Relaxed structures: Sc2TiGaC

In Sc2TiGaC, every Ga atom was replaced by Si, Zn or Ge. Each began in the structure of Sc2TiGaC, and the atoms and the lattice relaxed within its symmetry.

Sc2TiGaC (P4/mmm), relaxed in PBEsol:
{"group": "P4/mmm", "cell": {"a": 4.394, "c": 4.18}, "sites": [["C", "1b", 0, 0, 0.5], ["Ga", "1c", 0.5, 0.5, 0], ["Sc", "2e", 0, 0.5, 0.5], ["Ti", "1a", 0, 0, 0]]}

Sc2TiGaC (P4/mmm), relaxed in HSE06:
{"group": "P4/mmm", "cell": {"a": 4.425, "c": 4.194}, "sites": [["C", "1b", 0, 0, 0.5], ["Ga", "1c", 0.5, 0.5, 0], ["Sc", "2e", 0, 0.5, 0.5], ["Ti", "1a", 0, 0, 0]]}

Sc2TiSiC (P4/mmm), unstable to distortion according to a learned potential, relaxed in PBEsol:
{"group": "P4/mmm", "cell": {"a": 4.354, "c": 4.133}, "sites": [["C", "1b", 0, 0, 0.5], ["Sc", "2e", 0, 0.5, 0.5], ["Si", "1c", 0.5, 0.5, 0], ["Ti", "1a", 0, 0, 0]]}

Sc2TiSiC (P4/mmm), unstable to distortion according to a learned potential, relaxed in HSE06:
{"group": "P4/mmm", "cell": {"a": 4.383, "c": 4.14}, "sites": [["C", "1b", 0, 0, 0.5], ["Sc", "2e", 0, 0.5, 0.5], ["Si", "1c", 0.5, 0.5, 0], ["Ti", "1a", 0, 0, 0]]}

Sc2TiZnC (P4/mmm), unstable to distortion according to a learned potential, relaxed in PBEsol:
{"group": "P4/mmm", "cell": {"a": 4.435, "c": 4.152}, "sites": [["C", "1b", 0, 0, 0.5], ["Sc", "2e", 0, 0.5, 0.5], ["Ti", "1a", 0, 0, 0], ["Zn", "1c", 0.5, 0.5, 0]]}

Sc2TiZnC (P4/mmm), unstable to distortion according to a learned potential, relaxed in HSE06:
{"group": "P4/mmm", "cell": {"a": 4.471, "c": 4.184}, "sites": [["C", "1b", 0, 0, 0.5], ["Sc", "2e", 0, 0.5, 0.5], ["Ti", "1a", 0, 0, 0], ["Zn", "1c", 0.5, 0.5, 0]]}

Sc2TiGeC (P4/mmm), unstable to distortion according to a learned potential, relaxed in PBEsol:
{"group": "P4/mmm", "cell": {"a": 4.375, "c": 4.146}, "sites": [["C", "1b", 0, 0, 0.5], ["Ge", "1c", 0.5, 0.5, 0], ["Sc", "2e", 0, 0.5, 0.5], ["Ti", "1a", 0, 0, 0]]}

Sc2TiGeC (P4/mmm), unstable to distortion according to a learned potential, relaxed in HSE06:
{"group": "P4/mmm", "cell": {"a": 4.406, "c": 4.158}, "sites": [["C", "1b", 0, 0, 0.5], ["Ge", "1c", 0.5, 0.5, 0], ["Sc", "2e", 0, 0.5, 0.5], ["Ti", "1a", 0, 0, 0]]}

Sc2TiSiC (P4/mmm), held on the lattice of Sc2TiGaC, relaxed in r2SCAN:
{"group": "P4/mmm", "cell": {"a": 4.431, "c": 4.207}, "sites": [["C", "1b", 0, 0, 0.5], ["Sc", "2e", 0, 0.5, 0.5], ["Si", "1c", 0.5, 0.5, 0], ["Ti", "1a", 0, 0, 0]]}

Sc2TiSiC (P4/mmm), held on the lattice of Sc2TiGaC, relaxed in PBEsol:
{"group": "P4/mmm", "cell": {"a": 4.394, "c": 4.18}, "sites": [["C", "1b", 0, 0, 0.5], ["Sc", "2e", 0, 0.5, 0.5], ["Si", "1c", 0.5, 0.5, 0], ["Ti", "1a", 0, 0, 0]]}

Sc2TiSiC (P4/mmm), held on the lattice of Sc2TiGaC, relaxed in HSE06:
{"group": "P4/mmm", "cell": {"a": 4.425, "c": 4.194}, "sites": [["C", "1b", 0, 0, 0.5], ["Sc", "2e", 0, 0.5, 0.5], ["Si", "1c", 0.5, 0.5, 0], ["Ti", "1a", 0, 0, 0]]}
